Computed properties of Sc2HfNbGe2 (P-4m2)

This crystal was modelled from Sc2TiNbGe2 (P-4m2) by replacing Ti by Hf.

Structure relaxed by r2SCAN in our DFT code. Also run on that structure: LDA+SOC (VASP). Relaxed separately: the hybrid HSE06 (our DFT code) and PBEsol (our DFT code).

Computing times, on virtual CPUs of a shared AMD EPYC server
Method | k-points | One run
r2SCAN (our DFT code) | 10×10×5 | 65 s on 1 CPU
PBEsol (our DFT code) | 10×10×5 | 40 s on 1 CPU
LDA+SOC (VASP) | 10×10×5 | not given
MVS (VASP) | 10×10×5 | not given
LAK (VASP) | 10×10×5 | not given
HSE06 (our DFT code) | 8×8×4 | 71 s on 4 CPUs
One run is the wall time to compute the 6-atom cell from scratch, at fixed geometry with those k-points, plus any analysis of its bands, orbitals and charges, which differs between methods.

HSE06 tends to make a metal's bands too wide and its moments too large, so a GGA is often nearer to measurement. The density of states is a broadened average over interpolated bands, and can be 20% or more from the value at the Fermi level itself.

The crystal is tetragonal (P-4m2). Its primitive cell in JSON:
{"lattice_angstrom": [[3.9912, 0.0, 0.0], [0.0, 3.9912, 0.0], [0.0, 0.0, 7.4365]], "species": ["Sc", "Sc", "Hf", "Ge", "Ge", "Nb"], "fractional": [[0.0, 0.5, 0.3473], [0.5, 0.0, 0.6527], [0.0, 0.0, 0.0], [0.0, 0.5, 0.7285], [0.5, 0.0, 0.2715], [0.5, 0.5, 0.0]]}

At 0 K, r2SCAN finds no imaginary vibration at the zone centre.

Property | r2SCAN | HSE06 | PBEsol | LDA+SOC
Formation energy (eV/atom) | −0.731 | −0.742 | −0.695 | n/a
Volume per atom (Å³) | 19.74 | 19.79 | 19.19 | n/a
Bulk modulus (GPa) | n/a | 113 | 111 | n/a
Density of states at E_F (states/eV per atom) | 0.70 | 0.50 | 0.83 | 0.84
Shear modulus (GPa) | n/a | 62 | n/a | n/a
Debye temperature from elasticity (K) | n/a | 361 | n/a | n/a
Highest phonon at Γ (cm⁻¹) | 251 | 254 | 249 | n/a

It has no band gap in r2SCAN, and the states at the Fermi level are mainly Sc d and Nb d. It has none in HSE06 either. The machine-learned potential MACE-MPA-0 disagrees on the shear modulus, giving 44 GPa.